Crystal record: Nb6ON5 (I4/mmm)

This crystal was built from NbO (Pm-3m) by replacing 83.3% of the O by N in an ordered pattern.

How was it computed?
r2SCAN: meta-GGA DFT (our DFT code), gave the structure
HSE06: hybrid DFT (our DFT code), at the r2SCAN geometry
PBEsol: plane-wave DFT (our DFT code), relaxed for itself
MACE-MPA-0: machine-learned potential, relaxed for itself

Computing times, on virtual CPUs of a shared AMD EPYC server
Method | k-points | One run
r2SCAN (our DFT code) | 8×8×8 | 61 s on 1 CPU
r2SCAN (VASP) | 8×8×8 | not given
PBEsol (our DFT code) | 8×8×8 | 34 s on 1 CPU
HSE06 (our DFT code) | 8×8×8 | 62 s on 12 CPUs
MACE-MPA-0 | n/a | under 1 s on 1 CPU
PBEsol+DMFT (w2dynamics) | 8×8×8 | not given
One run is the wall time to compute the 12-atom cell from scratch, at fixed geometry with those k-points, plus any analysis of its bands, orbitals and charges, which differs between methods. DMFT's k-points and times are for primitive cells, which can have fewer atoms, and one run covers its bands and all the iterations of its loop.

HSE06 tends to make a metal's bands too wide and its moments too large, so a GGA is often nearer to measurement. The density of states is a broadened average over interpolated bands, and can be 20% or more from the value at the Fermi level itself.

Where are the atoms?
data_Nb6ON5
_symmetry_space_group_name_H-M 'I4/mmm'
_symmetry_Int_Tables_number 139
_cell_length_a 6.061
_cell_length_b 6.061
_cell_length_c 8.296
_cell_angle_alpha 90
_cell_angle_beta 90
_cell_angle_gamma 90
loop_
_atom_site_label
_atom_site_fract_x
_atom_site_fract_y
_atom_site_fract_z
N1 0.25 0.25 0.25
N2 0 0 0.5
O1 0 0 0
Nb1 0.2554 0.2554 0
Nb2 0 0.5 0.25

What is known of its stability?
At 0 K, PBEsol finds it unstable, with imaginary vibration at the zone centre (down to 101i cm⁻¹).

What does the calculation predict?
Formation energy (eV/atom): r2SCAN gives −1.049, PBEsol gives −1.024, MACE-MPA-0 gives −0.914
Volume per atom (Å³): r2SCAN gives 12.70, PBEsol gives 12.46, MACE-MPA-0 gives 13.09
Bulk modulus (GPa): MACE-MPA-0 gives 230
Density of states within 0.4 eV of E_F (states/eV per atom): r2SCAN gives 0.55, HSE06 gives 0.44, PBEsol gives 0.60

It has no band gap in r2SCAN, and the states at the Fermi level are mainly Nb d. It has none in HSE06 either. Dynamical mean-field theory (PBEsol+DMFT in w2dynamics; U = 3.1 eV and J = 0.48 eV on Nb d; a static U of 6 eV on N p and 8 eV on O p) describes the paramagnet at 600 K. Such results depend on U and J, and some true Mott insulators stay metals. The paramagnet is a Fermi liquid. It has a mass enhancement of 1.1 and no large unscreened d moment.